Relaxed structures: Cs2SnI6

In Cs2SnI6, a fraction x of the Cs atoms was replaced by Rb. Every composition used one cell of 9 atoms with 2 of these sites, and the atoms and the lattice relaxed.

Cs2SnI6 (Fm-3m), relaxed in LDA (CP2K):
{"group": "Fm-3m", "cell": {"a": 11.358}, "sites": [["Cs", "8c", 0.25, 0.25, 0.25], ["I", "24e", 0, 0, 0.2518], ["Sn", "4a", 0, 0, 0]]}

Rb2SnI6 (Fm-3m), unstable to distortion according to a learned potential, relaxed in LDA (CP2K):
{"group": "Fm-3m", "cell": {"a": 11.29}, "sites": [["I", "24e", 0, 0, 0.2525], ["Rb", "8c", 0.25, 0.25, 0.25], ["Sn", "4a", 0, 0, 0]]}
